Computed properties of Sn3Si7 (I-4m2)

The starting structure is that of Si (Fd-3m), with 3/10 of the Si replaced by Sn in one ordered arrangement.

Method
The geometry is from r2SCAN (VASP, 450 eV cutoff) under symmetry constraints. Values from the machine-learned potential PET-OMAD-S follow a separate relaxation.

Computing times, on virtual CPUs of a shared Intel Xeon server
Method | k-points | One run
r2SCAN (VASP) | 8×8×8 | 5 min on 2 CPUs
SCAN (VASP) | 8×8×8 | 17 min on 4 CPUs
PET-OMAD-S | n/a | under 1 s on 1 CPU
One run is the wall time to compute the 10-atom cell from scratch, at fixed geometry with those k-points, plus any analysis of its bands, orbitals and charges, which differs between methods.

The density of states is a broadened average over interpolated bands, and can be 20% or more from the value at the Fermi level itself.

Structure
The crystal is tetragonal, I-4m2 (No. 119), with a = 4.057 Å, c = 29.142 Å. Its sites are Si 4f (1/2, 0, 0.1610), 4e (0, 0, 0.2056), 4e (0, 0, 0.3832), 2c (0, 1/2, 1/4); Sn 4f (0, 1/2, 0.0632), 2a (0, 0, 0).

Properties
Property | r2SCAN | PET-OMAD-S
Formation energy (eV/atom) | 0.142 | 0.106
Volume per atom (Å³) | 23.98 | 23.78
Bulk modulus (GPa) | n/a | 69
Density of states at E_F (states/eV per atom) | 0.12 | n/a

It has no band gap in r2SCAN.

Stability
At 0 K, PET-OMAD-S finds no imaginary vibration in a supercell of 40 atoms. In r2SCAN it is unstable against its elements.